Trigonal Ni9BiSb2O3 from first principles

This crystal was derived from Ni3BiO (Pm-3m) by replacing 66.7% of the Bi by Sb in an ordered pattern.

Structure relaxed by r2SCAN in the program VASP. Relaxed separately: PBEsol (VASP) and the machine-learned potential PET-MAD-S 1.6.

Computing times, on virtual CPUs of a shared Intel Xeon server
Method | k-points | One run
r2SCAN (VASP) | 7×7×5 | not given
r2SCAN (GPAW) | 7×7×5 | 16 min on 8 CPUs
PBEsol (VASP) | 7×7×5 | not given
MS-PBEl (VASP) | 7×7×5 | not given
PET-MAD-S 1.6 | n/a | under 1 s on 1 CPU
PBEsol+DMFT (w2dynamics) | 8×8×6 | not given
One run is the wall time to compute the 15-atom cell from scratch, at fixed geometry with those k-points, plus any analysis of its bands, orbitals and charges, which differs between methods. DMFT's k-points and times are for primitive cells, which can have fewer atoms, and one run covers its bands and all the iterations of its loop.

The properties listed below are for a state with no moment on Ni. The density of states is a broadened average over interpolated bands, and can be 20% or more from the value at the Fermi level itself.

The crystal is trigonal, P-3m1 (No. 164), with a = 5.631 Å, c = 6.877 Å. Its sites are O 2d (2/3, 1/3, 0.333), 1a (0, 0, 0); Ni 6i (0.3423, 0.1712, 0.156), 3f (0, 1/2, 1/2); Sb 2d (1/3, 2/3, 0.173); Bi 1b (0, 0, 1/2).

Property | r2SCAN | PBEsol | PET-MAD-S 1.6
Formation energy (eV/atom) | −0.139 | −0.152 | n/a
Volume per atom (Å³) | 12.59 | 12.37 | 12.33
Bulk modulus (GPa) | n/a | n/a | 147
Density of states within 0.4 eV of E_F (states/eV per atom) | 0.68 | 0.78 | n/a

It has no band gap in r2SCAN, and the states at the Fermi level are mainly Ni d. In GPAW, r2SCAN gives a formation energy of −0.085 eV/atom. Dynamical mean-field theory (PBEsol+DMFT in w2dynamics; U = 8.9 eV and J = 0.93 eV on Ni d; a static U of 8 eV on O p and 2 eV on Sb p) describes the paramagnet at 600 K. Such results depend on U and J, and some true Mott insulators stay metals. The paramagnet is a Fermi liquid. It has a mass enhancement of 2.6 and no large unscreened d moment.

At 0 K, PET-MAD-S 1.6 finds it unstable, with imaginary vibration at the zone centre (down to 38i cm⁻¹).